Relaxed structures: MgZn3Te4

In MgZn3Te4, one Zn atom in 12 (site 2 of 2) was replaced by Cd or Sb. All runs used one cell of 32 atoms, in which the atoms and the lattice relaxed.

Cd substituting for Zn (site 2 of 2) in MgZn3Te4 (Pmm2), 1 in 12, relaxed in r2SCAN:
{"group": "Fmm2", "cell": {"a": 17.58, "b": 17.606, "c": 12.502}, "sites": [["Cd", "4a", 0, 0, 0.1255], ["Mg", "8b", 0.25, 0.25, 0.1255], ["Mg", "8c", 0, 0.2486, 0.6258], ["Te", "8c", 0, 0.1199, 0.4959], ["Te", "8c", 0, 0.1266, 0.9894], ["Te", "8d", 0.124, 0, 0.7464], ["Te", "8d", 0.1317, 0, 0.2535], ["Te", "16e", 0.1254, 0.2489, 0.2601], ["Te", "16e", 0.2488, 0.1207, 0.9974], ["Zn", "4a", 0, 0, 0.6236], ["Zn", "8d", 0.2481, 0, 0.6242], ["Zn", "16e", 0.1258, 0.1225, 0.8723], ["Zn", "16e", 0.1263, 0.1223, 0.3775]]}

Cd substituting for Zn (site 2 of 2) in MgZn3Te4 (Pmm2), 1 in 12, relaxed in PBEsol:
{"group": "Fmm2", "cell": {"a": 17.439, "b": 17.479, "c": 12.423}, "sites": [["Cd", "4a", 0, 0, 0.1255], ["Mg", "8b", 0.25, 0.25, 0.1252], ["Mg", "8c", 0, 0.2487, 0.6257], ["Te", "8c", 0, 0.1195, 0.4956], ["Te", "8c", 0, 0.126, 0.989], ["Te", "8d", 0.1241, 0, 0.7461], ["Te", "8d", 0.1315, 0, 0.2532], ["Te", "16e", 0.1255, 0.2489, 0.2615], ["Te", "16e", 0.2488, 0.1201, 0.997], ["Zn", "4a", 0, 0, 0.6237], ["Zn", "8d", 0.2482, 0, 0.6244], ["Zn", "16e", 0.1259, 0.1221, 0.8722], ["Zn", "16e", 0.1263, 0.122, 0.3775]]}

Sb substituting for Zn (site 2 of 2) in MgZn3Te4 (Pmm2), 1 in 12, spin-polarized, relaxed in r2SCAN:
{"group": "Fmm2", "cell": {"a": 17.491, "b": 17.672, "c": 12.712}, "sites": [["Mg", "8b", 0.25, 0.25, 0.1216], ["Mg", "8d", 0.2453, 0, 0.1295], ["Sb", "4a", 0, 0, 0.0884], ["Te", "8c", 0, 0.124, 0.5094], ["Te", "8c", 0, 0.1466, 0.9808], ["Te", "8d", 0.1217, 0, 0.7546], ["Te", "8d", 0.1231, 0, 0.2708], ["Te", "16e", 0.1229, 0.245, 0.2526], ["Te", "16e", 0.2475, 0.1244, 0.993], ["Zn", "4a", 0, 0, 0.6292], ["Zn", "8c", 0, 0.2461, 0.6317], ["Zn", "16e", 0.1229, 0.1248, 0.384], ["Zn", "16e", 0.1262, 0.1287, 0.8668]]}

Sb substituting for Zn (site 2 of 2) in MgZn3Te4 (Pmm2), 1 in 12, spin-polarized, relaxed in PBEsol:
{"group": "Fmm2", "cell": {"a": 17.344, "b": 17.533, "c": 12.628}, "sites": [["Mg", "8b", 0.25, 0.25, 0.1207], ["Mg", "8d", 0.2441, 0, 0.1299], ["Sb", "4a", 0, 0, 0.0888], ["Te", "8c", 0, 0.1244, 0.5103], ["Te", "8c", 0, 0.1473, 0.981], ["Te", "8d", 0.1207, 0, 0.2708], ["Te", "8d", 0.1215, 0, 0.7546], ["Te", "16e", 0.1228, 0.2449, 0.2533], ["Te", "16e", 0.2476, 0.1238, 0.9916], ["Zn", "4a", 0, 0, 0.6288], ["Zn", "8c", 0, 0.2466, 0.6325], ["Zn", "16e", 0.1222, 0.1251, 0.3842], ["Zn", "16e", 0.126, 0.1284, 0.8666]]}
